Crystal record: ZnNi2V2O8 (Cmce)

This crystal was built from Zn3V2O8 (Cmce) by replacing 66.7% of the Zn by Ni in an ordered pattern.

Method
Structure relaxed by HSE06 in our DFT code. Relaxed separately: r2SCAN (our DFT code) and the machine-learned potential MACE-MPA-0.

Computing times, on virtual CPUs of a shared AMD EPYC server
Method | k-points | One run
HSE06 (our DFT code) | 3×3×2 | 94 s on 4 CPUs
r2SCAN (our DFT code) | 4×4×3 | 73 s on 2 CPUs
r2SCAN+rVV10 (our DFT code) | 4×4×3 | 82 s on 2 CPUs
DD-r2SCANH (our DFT code) | 2×2×2 | 1.7 min on 2 CPUs
MACE-MPA-0 | n/a | under 1 s on 1 CPU
PBEsol+DMFT (w2dynamics) | 6×6×4 | not given
One run is the wall time to compute the 26-atom cell from scratch, at fixed geometry with those k-points, plus any analysis of its bands, orbitals and charges, which differs between methods. One run of DD-r2SCANH (our DFT code) leaves out the run for its permittivity. Semilocal runs correct the energies, forces and stresses of HSE06 (our DFT code) for a coarse k-mesh, and a single run's time leaves them out. DMFT's k-points and times are for primitive cells, which can have fewer atoms, and one run covers its bands and all the iterations of its loop.

The HSE06 k-mesh is coarse, which can put its gap about 0.05 eV off. Bulk ZnNi2V2O8 was computed with parallel spins. At its relaxed geometry under PBEsol, the lower of two antiparallel starts ends within 15 meV per magnetic atom, so the true order is left open.

Properties
Property | HSE06 | r2SCAN | MACE-MPA-0
Band gap (eV) | 3.88 | 1.90 | n/a
Formation energy (eV/atom) | −2.035 | −2.029 | n/a
Spin moment per atom (μB) | 0.31 | 0.31 | n/a
Volume per atom (Å³) | 10.86 | 10.71 | 11.42
Bulk modulus (GPa) | n/a | n/a | 114
Harmonic-mean hole mass (m_e) | n/a | 1.82 | n/a

In Quantum ESPRESSO, PBEsol gives a band gap of 0.46 eV (while in our DFT code it gives 0.54 eV). PBEsol in our DFT code disagrees on the band gap, giving 0.54 eV. N12 typically makes a semiconductor's gap 0.9 eV too narrow. N12 in the program VASP disagrees on the band gap, giving 0.56 eV. Dynamical mean-field theory (PBEsol+DMFT in w2dynamics; U = 8.9 eV and J = 0.93 eV on Ni d; a static U of 8 eV on O p) describes the paramagnet at 600 K. Such results depend on U and J, and a gap is typically 0.6 eV off. The paramagnet is an insulator, whose states are 47% Ni d just below the gap and 2% just above. It has a gap of about 2.9 eV and unscreened d moments of up to 1.8 μB.

Stability
At 0 K, HSE06 finds no imaginary vibration at the zone centre.

Structure
data_ZnNi2V2O8
_symmetry_space_group_name_H-M 'Cmce'
_symmetry_Int_Tables_number 64
_cell_length_a 6.027
_cell_length_b 11.387
_cell_length_c 8.225
_cell_angle_alpha 90
_cell_angle_beta 90
_cell_angle_gamma 90
loop_
_atom_site_label
_atom_site_fract_x
_atom_site_fract_y
_atom_site_fract_z
O1 0 0.0002 0.2458
O2 0 0.252 0.2729
O3 0.2256 0.38 0.0001
V1 0 0.1245 0.381
Zn1 0 0 0
Ni1 0.25 0.3693 0.25